Relaxed structures: Pb5S4Se

Films of Pb5S4Se with (11-20) faces were cut to different thicknesses. Each has the bulk's composition, and bare surfaces. Indices refer to the conventional cell of the ordered crystal (R-3m). On the cubic axes of the simpler crystal in which S and Se aren't told apart, (11-20) is of the type {110}. The in-plane lattice was held at the bulk's, and all atoms relaxed.

The (11-20) surface of Pb5S4Se (R-3m), 4.2 Å film, relaxed in PBEsol (Quantum ESPRESSO):
20
Lattice="17.3184 -0.0001 0 -1.0194 7.2061 0 0 0 15.1009" pbc="T T F"
Pb 13.792 0.672 6.526
Pb -0.51 3.603 6.528
Pb 2.507 6.534 6.526
Se 8.659 0 6.643
Pb 6.553 2.256 6.567
Pb 9.746 4.949 6.567
S 1.51 1.464 6.875
S 11.774 2.823 6.868
S 4.525 4.383 6.868
S 14.789 5.742 6.875
S 5.035 0.78 8.233
S 15.298 2.139 8.226
S 1.001 5.067 8.226
S 11.264 6.426 8.233
Pb 10.256 1.346 8.534
Se 8.15 3.603 8.458
Pb 6.043 5.859 8.534
Pb 0 0 8.573
Pb 3.017 2.931 8.575
Pb 13.282 4.275 8.575

The (11-20) surface of Pb5S4Se (R-3m), 6.3 Å film, relaxed in PBEsol (Quantum ESPRESSO):
30
Lattice="17.3184 -0.0001 0 -1.0194 7.2061 0 0 0 17.2017" pbc="T T F"
Se 8.659 0 6.517
Pb 13.99 0.457 6.597
S 1.509 1.464 6.615
Pb 6.449 2.207 6.588
S 11.603 2.966 6.637
Pb -0.51 3.603 6.648
S 4.696 4.24 6.637
Pb 9.85 4.999 6.588
S 14.79 5.742 6.615
Pb 2.309 6.749 6.597
Pb 0 0 8.601
S 4.914 0.7 8.601
Pb 10.193 1.369 8.601
S 15.343 2.145 8.601
Pb 3.146 3.057 8.601
Se 8.15 3.603 8.601
Pb 13.153 4.149 8.601
S 0.956 5.06 8.601
Pb 6.106 5.837 8.601
S 11.385 6.506 8.601
Pb 13.99 0.457 10.605
S 1.509 1.464 10.587
Pb 6.449 2.207 10.613
S 11.603 2.966 10.565
Pb -0.51 3.603 10.554
S 4.696 4.24 10.565
Pb 9.85 4.999 10.613
S 14.79 5.742 10.587
Pb 2.309 6.749 10.605
Se 8.659 0 10.684

The (11-20) surface of Pb5S4Se (R-3m), 8.4 Å film, relaxed in PBEsol (Quantum ESPRESSO):
40
Lattice="17.3184 -0.0001 0 -1.0194 7.2061 0 0 0 19.3026" pbc="T T F"
Se 8.659 0 6.485
Pb 13.795 0.679 6.525
Pb 6.506 2.21 6.494
Pb -0.51 3.603 6.519
Pb 9.793 4.996 6.494
Pb 2.504 6.526 6.525
S 1.508 1.454 6.725
S 11.792 2.862 6.686
S 4.507 4.344 6.686
S 14.791 5.752 6.725
S 5.046 0.759 8.281
S 15.298 2.148 8.268
S 1.001 5.058 8.268
S 11.253 6.446 8.281
Pb 10.248 1.388 8.406
Se 8.15 3.603 8.351
Pb 6.051 5.818 8.406
Pb 0 0 8.489
Pb 3.024 2.911 8.482
Pb 13.275 4.295 8.482
Pb 13.784 0.692 10.82
Pb -0.51 3.603 10.813
Pb 2.515 6.514 10.82
Pb 6.561 2.215 10.896
Pb 9.738 4.991 10.896
Se 8.659 0 10.952
S 1.51 1.455 11.034
S 11.762 2.843 11.021
S 4.537 4.363 11.021
S 14.789 5.751 11.034
S 5.017 0.741 12.617
S 15.301 2.149 12.578
S 0.998 5.057 12.578
S 11.282 6.465 12.617
Pb 0 0 12.784
Pb 10.303 1.393 12.808
Pb 3.014 2.923 12.778
Se 8.15 3.603 12.817
Pb 13.285 4.282 12.778
Pb 5.996 5.813 12.808
